Relaxed structures: HgTl2F2

In HgTl2F2, a fraction x of the F atoms was replaced by Cl. Every composition used one cell of 10 atoms with 4 of these sites, and the atoms and the lattice relaxed.

HgTl2F2 (I4/mmm), relaxed in LDA (CP2K):
{"group": "I4/mmm", "cell": {"a": 4.062, "c": 13.278}, "sites": [["F", "4d", 0, 0.5, 0.25], ["Hg", "2a", 0, 0, 0], ["Tl", "4e", 0, 0, 0.357]]}

Hg2Tl4ClF3 (C222), unstable to distortion according to a learned potential, relaxed in PBEsol (our DFT code):
{"group": "C222", "cell": {"a": 6.23, "b": 13.423, "c": 6.214}, "sites": [["Cl", "2d", 0, 0, 0.5], ["F", "2a", 0, 0, 0], ["F", "2b", 0, 0.5, 0], ["F", "2c", 0, 0.5, 0.5], ["Hg", "4k", 0.25, 0.25, 0.7125], ["Tl", "8l", 0.2271, 0.3926, 0.2251]]}

HgTl2ClF (I-4m2), relaxed in r2SCAN (our DFT code) (doubtful: two programs disagree under PBEsol):
{"group": "I-4m2", "cell": {"a": 4.713, "c": 13.726}, "sites": [["Cl", "2d", 0, 0.5, 0.75], ["F", "2c", 0, 0.5, 0.25], ["Hg", "2a", 0, 0, 0], ["Tl", "4e", 0, 0, 0.3601]]}

HgTl2ClF (I-4m2), relaxed in PBEsol (our DFT code) (doubtful: two programs disagree under PBEsol):
{"group": "I-4m2", "cell": {"a": 4.625, "c": 13.557}, "sites": [["Cl", "2d", 0, 0.5, 0.75], ["F", "2c", 0, 0.5, 0.25], ["Hg", "2a", 0, 0, 0], ["Tl", "4e", 0, 0, 0.3623]]}

HgTl2ClF (I-4m2), relaxed in LDA (CP2K):
{"group": "I-4m2", "cell": {"a": 4.453, "c": 13.438}, "sites": [["Cl", "2d", 0, 0.5, 0.75], ["F", "2c", 0, 0.5, 0.25], ["Hg", "2a", 0, 0, 0], ["Tl", "4e", 0, 0, 0.3669]]}

Hg2Tl4Cl3F (C222), unstable to distortion according to a learned potential, relaxed in PBEsol (our DFT code):
{"group": "C222", "cell": {"a": 6.965, "b": 12.984, "c": 6.949}, "sites": [["Cl", "2a", 0, 0, 0], ["Cl", "2b", 0, 0.5, 0], ["Cl", "2d", 0, 0, 0.5], ["F", "2c", 0, 0.5, 0.5], ["Hg", "4k", 0.25, 0.25, 0.7601], ["Tl", "8l", 0.221, 0.3885, 0.2785]]}

HgTl2Cl2 (I4/mmm), relaxed in PBEsol (our DFT code):
{"group": "I4/mmm", "cell": {"a": 5.142, "c": 13.053}, "sites": [["Cl", "4d", 0, 0.5, 0.25], ["Hg", "2a", 0, 0, 0], ["Tl", "4e", 0, 0, 0.362]]}

HgTl2Cl2 (I4/mmm), relaxed in LDA (CP2K):
{"group": "I4/mmm", "cell": {"a": 4.983, "c": 12.843}, "sites": [["Cl", "4d", 0, 0.5, 0.25], ["Hg", "2a", 0, 0, 0], ["Tl", "4e", 0, 0, 0.3672]]}
